Relaxed structures: WO3

Superlattices of WO3 and MoO3 were built with (100) interfaces. Each has n planes of W and then n of Mo, and n was varied. Each stands free: its atoms and lattice relaxed, so the two kinds of layer share one in-plane lattice. The two pure crystals are given unstrained, in the same structure.

MoWO6 (P4mm), 1 + 1 superlattice, relaxed in r2SCAN (our DFT code):
{"group": "P4mm", "cell": {"a": 5.277, "c": 4.036}, "sites": [["Mo", "1b", 0.5, 0.5, 0.0808], ["O", "1a", 0, 0, 0.4938], ["O", "1b", 0.5, 0.5, 0.5019], ["O", "4d", 0.2504, 0.2504, 0], ["W", "1a", 0, 0, 0.9236]]}

MoWO6 (P4mm), 1 + 1 superlattice, relaxed in LDA (SIESTA):
{"group": "P4mm", "cell": {"a": 5.287, "c": 3.9}, "sites": [["Mo", "1b", 0.5, 0.5, 0.0691], ["O", "1a", 0, 0, 0.4823], ["O", "1b", 0.5, 0.5, 0.5143], ["O", "4d", 0.2504, 0.2504, 0.9996], ["W", "1a", 0, 0, 0.9358]]}

MoWO6 (P21/m), 2 + 2 superlattice, unstable to distortion according to a learned potential, relaxed in r2SCAN (our DFT code):
{"group": "P2_1/m", "cell": {"a": 4.036, "b": 5.277, "c": 10.552, "beta": 90.01}, "sites": [["Mo", "2e", 0.0818, 0.25, 0.3755], ["O", "2a", 0, 0, 0], ["O", "2c", 0, 0, 0.5], ["O", "2e", 0.4949, 0.75, 0.1256], ["O", "2e", 0.4969, 0.75, 0.6244], ["O", "4f", 0.0008, 0.0004, 0.2506], ["W", "2e", 0.0755, 0.25, 0.8745]]}

MoWO6 (P21/m), 2 + 2 superlattice, unstable to distortion according to a learned potential, relaxed in LDA (SIESTA):
{"group": "P2_1/m", "cell": {"a": 3.901, "b": 5.288, "c": 10.573, "beta": 90.0}, "sites": [["Mo", "2e", 0.0706, 0.25, 0.3756], ["O", "2a", 0, 0, 0], ["O", "2c", 0, 0, 0.5], ["O", "2e", 0.4838, 0.75, 0.1256], ["O", "2e", 0.4841, 0.75, 0.6243], ["O", "4f", 0.0007, 0.0005, 0.2506], ["W", "2e", 0.0629, 0.25, 0.8744]]}
